Relaxed structures: Cd3Zn3S4Se2

In Cd3Zn3S4Se2, every Zn atom was replaced by Mg or Hg. Each began in the structure of Cd3Zn3S4Se2, and the atoms and the lattice relaxed within its symmetry.

Cd3Zn3S4Se2 (P3m1), relaxed in LDA (VASP):
{"group": "P3m1", "cell": {"a": 3.967, "c": 19.66}, "sites": [["Cd", "1b", "1/3", "2/3", 0.0011], ["Cd", "1c", "2/3", "1/3", 0.5021], ["Cd", "1c", "2/3", "1/3", 0.8267], ["S", "1b", "1/3", "2/3", 0.4543], ["S", "1b", "1/3", "2/3", 0.7792], ["S", "1c", "2/3", "1/3", 0.6291], ["S", "1c", "2/3", "1/3", 0.9531], ["Se", "1b", "1/3", "2/3", 0.1332], ["Se", "1c", "2/3", "1/3", 0.297], ["Zn", "1b", "1/3", "2/3", 0.3378], ["Zn", "1b", "1/3", "2/3", 0.6624], ["Zn", "1c", "2/3", "1/3", 0.1741]]}

Cd3Zn3S4Se2 (P3m1), relaxed in N12-SX (VASP):
{"group": "P3m1", "cell": {"a": 4.045, "c": 19.969}, "sites": [["Cd", "1b", "1/3", "2/3", 0.0002], ["Cd", "1c", "2/3", "1/3", 0.5018], ["Cd", "1c", "2/3", "1/3", 0.8263], ["S", "1b", "1/3", "2/3", 0.455], ["S", "1b", "1/3", "2/3", 0.78], ["S", "1c", "2/3", "1/3", 0.6289], ["S", "1c", "2/3", "1/3", 0.9531], ["Se", "1b", "1/3", "2/3", 0.1328], ["Se", "1c", "2/3", "1/3", 0.2971], ["Zn", "1b", "1/3", "2/3", 0.3381], ["Zn", "1b", "1/3", "2/3", 0.663], ["Zn", "1c", "2/3", "1/3", 0.1737]]}

Cd3Zn3S4Se2 (P3m1), relaxed in HSE06 (VASP):
{"group": "P3m1", "cell": {"a": 4.058, "c": 20.005}, "sites": [["Cd", "1b", "1/3", "2/3", 0.0003], ["Cd", "1c", "2/3", "1/3", 0.5015], ["Cd", "1c", "2/3", "1/3", 0.8264], ["S", "1b", "1/3", "2/3", 0.455], ["S", "1b", "1/3", "2/3", 0.7801], ["S", "1c", "2/3", "1/3", 0.6289], ["S", "1c", "2/3", "1/3", 0.9533], ["Se", "1b", "1/3", "2/3", 0.1329], ["Se", "1c", "2/3", "1/3", 0.2971], ["Zn", "1b", "1/3", "2/3", 0.3378], ["Zn", "1b", "1/3", "2/3", 0.6629], ["Zn", "1c", "2/3", "1/3", 0.1737]]}

Cd3Mg3S4Se2 (P3m1), relaxed in r2SCAN (our DFT code):
{"group": "P3m1", "cell": {"a": 4.159, "c": 20.195}, "sites": [["Cd", "1b", "1/3", "2/3", 0.9948], ["Cd", "1c", "2/3", "1/3", 0.5035], ["Cd", "1c", "2/3", "1/3", 0.8269], ["Mg", "1b", "1/3", "2/3", 0.3399], ["Mg", "1b", "1/3", "2/3", 0.6637], ["Mg", "1c", "2/3", "1/3", 0.169], ["S", "1b", "1/3", "2/3", 0.4613], ["S", "1b", "1/3", "2/3", 0.7851], ["S", "1c", "2/3", "1/3", 0.6296], ["S", "1c", "2/3", "1/3", 0.9531], ["Se", "1b", "1/3", "2/3", 0.1264], ["Se", "1c", "2/3", "1/3", 0.2967]]}

Cd3Mg3S4Se2 (P3m1), relaxed in PBEsol (our DFT code):
{"group": "P3m1", "cell": {"a": 4.137, "c": 20.071}, "sites": [["Cd", "1b", "1/3", "2/3", 0.9936], ["Cd", "1c", "2/3", "1/3", 0.504], ["Cd", "1c", "2/3", "1/3", 0.8268], ["Mg", "1b", "1/3", "2/3", 0.3407], ["Mg", "1b", "1/3", "2/3", 0.6638], ["Mg", "1c", "2/3", "1/3", 0.1684], ["S", "1b", "1/3", "2/3", 0.4627], ["S", "1b", "1/3", "2/3", 0.7859], ["S", "1c", "2/3", "1/3", 0.6298], ["S", "1c", "2/3", "1/3", 0.9527], ["Se", "1b", "1/3", "2/3", 0.1249], ["Se", "1c", "2/3", "1/3", 0.2966]]}

Cd3Mg3S4Se2 (P3m1), relaxed in N12-SX (VASP):
{"group": "P3m1", "cell": {"a": 4.152, "c": 20.178}, "sites": [["Cd", "1b", "1/3", "2/3", 0.9948], ["Cd", "1c", "2/3", "1/3", 0.5036], ["Cd", "1c", "2/3", "1/3", 0.8267], ["Mg", "1b", "1/3", "2/3", 0.34], ["Mg", "1b", "1/3", "2/3", 0.6638], ["Mg", "1c", "2/3", "1/3", 0.1691], ["S", "1b", "1/3", "2/3", 0.4612], ["S", "1b", "1/3", "2/3", 0.7849], ["S", "1c", "2/3", "1/3", 0.6297], ["S", "1c", "2/3", "1/3", 0.953], ["Se", "1b", "1/3", "2/3", 0.1265], ["Se", "1c", "2/3", "1/3", 0.2966]]}

Cd3Mg3S4Se2 (P3m1), relaxed in HSE06 (VASP):
{"group": "P3m1", "cell": {"a": 4.163, "c": 20.203}, "sites": [["Cd", "1b", "1/3", "2/3", 0.9951], ["Cd", "1c", "2/3", "1/3", 0.5032], ["Cd", "1c", "2/3", "1/3", 0.8267], ["Mg", "1b", "1/3", "2/3", 0.3398], ["Mg", "1b", "1/3", "2/3", 0.6636], ["Mg", "1c", "2/3", "1/3", 0.1694], ["S", "1b", "1/3", "2/3", 0.461], ["S", "1b", "1/3", "2/3", 0.7848], ["S", "1c", "2/3", "1/3", 0.6296], ["S", "1c", "2/3", "1/3", 0.9532], ["Se", "1b", "1/3", "2/3", 0.1269], ["Se", "1c", "2/3", "1/3", 0.2969]]}

Cd3Hg3S4Se2 (P3m1), relaxed in r2SCAN (our DFT code):
{"group": "P3m1", "cell": {"a": 4.237, "c": 20.723}, "sites": [["Cd", "1b", "1/3", "2/3", 0.9891], ["Cd", "1c", "2/3", "1/3", 0.5042], ["Cd", "1c", "2/3", "1/3", 0.8284], ["Hg", "1b", "1/3", "2/3", 0.3435], ["Hg", "1b", "1/3", "2/3", 0.6671], ["Hg", "1c", "2/3", "1/3", 0.1663], ["S", "1b", "1/3", "2/3", 0.4674], ["S", "1b", "1/3", "2/3", 0.7915], ["S", "1c", "2/3", "1/3", 0.6278], ["S", "1c", "2/3", "1/3", 0.9519], ["Se", "1b", "1/3", "2/3", 0.1179], ["Se", "1c", "2/3", "1/3", 0.2949]]}

Cd3Hg3S4Se2 (P3m1), relaxed in PBEsol (our DFT code):
{"group": "P3m1", "cell": {"a": 4.198, "c": 20.564}, "sites": [["Cd", "1b", "1/3", "2/3", 0.9888], ["Cd", "1c", "2/3", "1/3", 0.5047], ["Cd", "1c", "2/3", "1/3", 0.8284], ["Hg", "1b", "1/3", "2/3", 0.344], ["Hg", "1b", "1/3", "2/3", 0.667], ["Hg", "1c", "2/3", "1/3", 0.1664], ["S", "1b", "1/3", "2/3", 0.4673], ["S", "1b", "1/3", "2/3", 0.7913], ["S", "1c", "2/3", "1/3", 0.6279], ["S", "1c", "2/3", "1/3", 0.9518], ["Se", "1b", "1/3", "2/3", 0.1177], ["Se", "1c", "2/3", "1/3", 0.2947]]}

Cd3Hg3S4Se2 (P3m1), relaxed in LDA (VASP):
{"group": "P3m1", "cell": {"a": 4.162, "c": 20.418}, "sites": [["Cd", "1b", "1/3", "2/3", 0.9887], ["Cd", "1c", "2/3", "1/3", 0.5047], ["Cd", "1c", "2/3", "1/3", 0.8285], ["Hg", "1b", "1/3", "2/3", 0.3442], ["Hg", "1b", "1/3", "2/3", 0.6672], ["Hg", "1c", "2/3", "1/3", 0.1664], ["S", "1b", "1/3", "2/3", 0.4674], ["S", "1b", "1/3", "2/3", 0.7915], ["S", "1c", "2/3", "1/3", 0.6277], ["S", "1c", "2/3", "1/3", 0.9518], ["Se", "1b", "1/3", "2/3", 0.1173], ["Se", "1c", "2/3", "1/3", 0.2945]]}

Cd3Hg3S4Se2 (P3m1), relaxed in N12-SX (VASP):
{"group": "P3m1", "cell": {"a": 4.233, "c": 20.744}, "sites": [["Cd", "1b", "1/3", "2/3", 0.9896], ["Cd", "1c", "2/3", "1/3", 0.5043], ["Cd", "1c", "2/3", "1/3", 0.8287], ["Hg", "1b", "1/3", "2/3", 0.3434], ["Hg", "1b", "1/3", "2/3", 0.6671], ["Hg", "1c", "2/3", "1/3", 0.1665], ["S", "1b", "1/3", "2/3", 0.4668], ["S", "1b", "1/3", "2/3", 0.791], ["S", "1c", "2/3", "1/3", 0.6277], ["S", "1c", "2/3", "1/3", 0.9518], ["Se", "1b", "1/3", "2/3", 0.1183], ["Se", "1c", "2/3", "1/3", 0.2949]]}

Cd3Hg3S4Se2 (P3m1), relaxed in HSE06 (VASP):
{"group": "P3m1", "cell": {"a": 4.244, "c": 20.74}, "sites": [["Cd", "1b", "1/3", "2/3", 0.9898], ["Cd", "1c", "2/3", "1/3", 0.504], ["Cd", "1c", "2/3", "1/3", 0.8286], ["Hg", "1b", "1/3", "2/3", 0.3428], ["Hg", "1b", "1/3", "2/3", 0.6669], ["Hg", "1c", "2/3", "1/3", 0.1664], ["S", "1b", "1/3", "2/3", 0.4666], ["S", "1b", "1/3", "2/3", 0.7911], ["S", "1c", "2/3", "1/3", 0.6278], ["S", "1c", "2/3", "1/3", 0.9522], ["Se", "1b", "1/3", "2/3", 0.1188], ["Se", "1c", "2/3", "1/3", 0.295]]}
